Relaxed structures: ScAl2

A uniaxial stress strained ScAl2 along [111]. Positive strain is tensile. The atoms and the rest of the lattice relaxed, so that the only stress is the imposed one.

ScAl2 (Fd-3m), -1.5% uniaxial strain along [111], relaxed in PBEsol:
{"group": "R-3m", "cell": {"a": 5.339, "c": 12.841}, "sites": [["Al", "3a", 0, 0, 0], ["Al", "9d", 0, 0.5, 0.5], ["Sc", "6c", 0, 0, 0.3748]]}

ScAl2 (Fd-3m), -0.75% uniaxial strain along [111], relaxed in PBEsol:
{"group": "R-3m", "cell": {"a": 5.33, "c": 12.939}, "sites": [["Al", "3a", 0, 0, 0], ["Al", "9d", 0, 0.5, 0.5], ["Sc", "6c", 0, 0, 0.3749]]}

ScAl2 (Fd-3m), +0.75% uniaxial strain along [111], relaxed in PBEsol:
{"group": "R-3m", "cell": {"a": 5.314, "c": 13.134}, "sites": [["Al", "3a", 0, 0, 0], ["Al", "9d", 0, 0.5, 0.5], ["Sc", "6c", 0, 0, 0.3752]]}

ScAl2 (Fd-3m), +1.5% uniaxial strain along [111], relaxed in PBEsol:
{"group": "R-3m", "cell": {"a": 5.306, "c": 13.232}, "sites": [["Al", "3a", 0, 0, 0], ["Al", "9d", 0, 0.5, 0.5], ["Sc", "6c", 0, 0, 0.3754]]}

ScAl2 (Fd-3m), +1.5% uniaxial strain along [111], other dimensions held, relaxed in PBEsol:
{"group": "R-3m", "cell": {"a": 5.322, "c": 13.232}, "sites": [["Al", "3b", 0, 0, 0.5], ["Al", "9e", 0, 0.5, 0], ["Sc", "6c", 0, 0, 0.1246]]}
